Relaxed structures: SnO2

In SnO2, every Sn atom was replaced by V or Ge. Each began in the structure of SnO2, and the atoms and the lattice relaxed within its symmetry.

SnO2 (P42/mnm), relaxed in PW91 (ABINIT):
{"group": "P4_2/mnm", "cell": {"a": 4.815, "c": 3.232}, "sites": [["O", "4f", 0.1935, 0.8065, 0.5], ["Sn", "2a", 0, 0, 0]]}

GeO2 (P42/mnm), relaxed in PW91 (ABINIT):
{"group": "P4_2/mnm", "cell": {"a": 4.484, "c": 2.91}, "sites": [["Ge", "2a", 0, 0, 0], ["O", "4f", 0.193, 0.807, 0.5]]}

VO2 (P42/mnm), held on the lattice of SnO2, spin-polarized, relaxed in PBEsol (VASP):
{"group": "P4_2/mnm", "cell": {"a": 4.773, "c": 3.217}, "sites": [["O", "4f", 0.1857, 0.8143, 0.5], ["V", "2a", 0, 0, 0]]}
